Relaxed structures: Fe4CoPtNi2

In Fe4CoPtNi2, one Fe atom in 16 (next to 4 Co, 4 Fe, 2 Ni and 2 Pt) was replaced by Cr or Cu. All runs used one cell of 32 atoms, in which the atoms and the lattice relaxed.

Fe4CoPtNi2 (Pmm2), spin-polarized, relaxed in r2SCAN:
{"group": "Pmm2", "cell": {"a": 3.489, "b": 3.74, "c": 7.362}, "sites": [["Co", "1d", 0.5, 0.5, 0.9926], ["Fe", "1a", 0, 0, 0.516], ["Fe", "1a", 0, 0, 0.9847], ["Fe", "1b", 0, 0.5, 0.2514], ["Fe", "1b", 0, 0.5, 0.7476], ["Ni", "1c", 0.5, 0, 0.7457], ["Ni", "1d", 0.5, 0.5, 0.5075], ["Pt", "1c", 0.5, 0, 0.2545]]}

Fe4CoPtNi2 (Pmm2), spin-polarized, relaxed in PBEsol:
{"group": "Pmm2", "cell": {"a": 3.572, "b": 3.605, "c": 7.122}, "sites": [["Co", "1d", 0.5, 0.5, 0.9892], ["Fe", "1a", 0, 0, 0.5126], ["Fe", "1a", 0, 0, 0.9885], ["Fe", "1b", 0, 0.5, 0.248], ["Fe", "1b", 0, 0.5, 0.7515], ["Ni", "1c", 0.5, 0, 0.7483], ["Ni", "1d", 0.5, 0.5, 0.51], ["Pt", "1c", 0.5, 0, 0.252]]}

Cr substituting for Fe (next to 4 Co, 4 Fe, 2 Ni and 2 Pt) in Fe4CoPtNi2 (Pmm2), 1 in 16, spin-polarized, relaxed in r2SCAN (doubtful):
{"group": "Fmm2", "cell": {"a": 7.49, "b": 14.038, "c": 14.66}, "sites": [["Co", "16e", 0.2478, 0.1322, 0.0041], ["Cr", "4a", 0, 0, 0.0048], ["Fe", "4a", 0, 0, 0.2415], ["Fe", "4a", 0, 0, 0.5069], ["Fe", "4a", 0, 0, 0.7443], ["Fe", "8b", 0.25, 0.25, 0.1306], ["Fe", "8b", 0.25, 0.25, 0.369], ["Fe", "8c", 0, 0.2487, 0.5077], ["Fe", "8c", 0, 0.2499, 0.7425], ["Fe", "8d", 0.248, 0, 0.3811], ["Fe", "8d", 0.2495, 0, 0.1198], ["Ni", "8c", 0, 0.1238, 0.6272], ["Ni", "8c", 0, 0.1251, 0.1269], ["Ni", "16e", 0.2498, 0.1201, 0.746], ["Pt", "8c", 0, 0.1249, 0.3729], ["Pt", "8c", 0, 0.1251, 0.8734]]}

Cr substituting for Fe (next to 4 Co, 4 Fe, 2 Ni and 2 Pt) in Fe4CoPtNi2 (Pmm2), 1 in 16, spin-polarized, relaxed in PBEsol (doubtful):
{"group": "Fmm2", "cell": {"a": 7.2, "b": 14.336, "c": 14.17}, "sites": [["Co", "16e", 0.2492, 0.1241, 0.0055], ["Cr", "4a", 0, 0, 0.0053], ["Fe", "4a", 0, 0, 0.2436], ["Fe", "4a", 0, 0, 0.5066], ["Fe", "4a", 0, 0, 0.744], ["Fe", "8b", 0.25, 0.25, 0.1236], ["Fe", "8b", 0.25, 0.25, 0.3761], ["Fe", "8c", 0, 0.2497, 0.5054], ["Fe", "8c", 0, 0.25, 0.7439], ["Fe", "8d", 0.2468, 0, 0.1235], ["Fe", "8d", 0.2495, 0, 0.3767], ["Ni", "8c", 0, 0.1247, 0.6257], ["Ni", "8c", 0, 0.125, 0.1254], ["Ni", "16e", 0.2498, 0.1248, 0.745], ["Pt", "8c", 0, 0.1245, 0.8748], ["Pt", "8c", 0, 0.1249, 0.3742]]}

Cu substituting for Fe (next to 4 Co, 4 Fe, 2 Ni and 2 Pt) in Fe4CoPtNi2 (Pmm2), 1 in 16, spin-polarized, relaxed in r2SCAN (doubtful: the cells may differ in a second way, such as a distortion that only some of them made, so their differences needn't come from the stated change):
{"group": "Fmm2", "cell": {"a": 7.58, "b": 13.728, "c": 14.813}, "sites": [["Co", "16e", 0.2497, 0.1336, 0.5036], ["Cu", "4a", 0, 0, 0.0049], ["Fe", "4a", 0, 0, 0.2429], ["Fe", "4a", 0, 0, 0.5059], ["Fe", "4a", 0, 0, 0.7435], ["Fe", "8b", 0.25, 0.25, 0.1327], ["Fe", "8b", 0.25, 0.25, 0.3669], ["Fe", "8c", 0, 0.2495, 0.5081], ["Fe", "8c", 0, 0.25, 0.7421], ["Fe", "8d", 0.2497, 0, 0.3854], ["Fe", "8d", 0.25, 0, 0.1162], ["Ni", "8c", 0, 0.1229, 0.1266], ["Ni", "8c", 0, 0.1232, 0.6276], ["Ni", "16e", 0.2499, 0.1162, 0.7465], ["Pt", "8c", 0, 0.1248, 0.3725], ["Pt", "8c", 0, 0.1251, 0.8732]]}

Cu substituting for Fe (next to 4 Co, 4 Fe, 2 Ni and 2 Pt) in Fe4CoPtNi2 (Pmm2), 1 in 16, spin-polarized, relaxed in PBEsol (doubtful: it relaxed to a cell whose proportions differ from the given one's by over 8%):
{"group": "Fmm2", "cell": {"a": 7.237, "b": 14.283, "c": 14.208}, "sites": [["Co", "16e", 0.2499, 0.1249, 0.0055], ["Cu", "4a", 0, 0, 0.0054], ["Fe", "4a", 0, 0, 0.243], ["Fe", "4a", 0, 0, 0.5062], ["Fe", "4a", 0, 0, 0.7447], ["Fe", "8b", 0.25, 0.25, 0.1239], ["Fe", "8b", 0.25, 0.25, 0.3763], ["Fe", "8c", 0, 0.249, 0.5056], ["Fe", "8c", 0, 0.2499, 0.7437], ["Fe", "8d", 0.2494, 0, 0.625], ["Fe", "8d", 0.2495, 0, 0.375], ["Ni", "8c", 0, 0.1247, 0.6259], ["Ni", "8c", 0, 0.1251, 0.1254], ["Ni", "16e", 0.2499, 0.125, 0.245], ["Pt", "8c", 0, 0.1247, 0.3739], ["Pt", "8c", 0, 0.1253, 0.8745]]}
